Relaxed structures: Li2ZrN2

In Li2ZrN2, every Zr atom was replaced by Sn or Hf. Each began in the structure of Li2ZrN2, and the atoms and the lattice relaxed within its symmetry.

Li2HfN2 (P-3m1), relaxed in PBE (Quantum ESPRESSO):
{"group": "P-3m1", "cell": {"a": 3.264, "c": 5.468}, "sites": [["Hf", "1a", 0, 0, 0], ["Li", "2d", "1/3", "2/3", 0.6176], ["N", "2d", "1/3", "2/3", 0.2213]]}
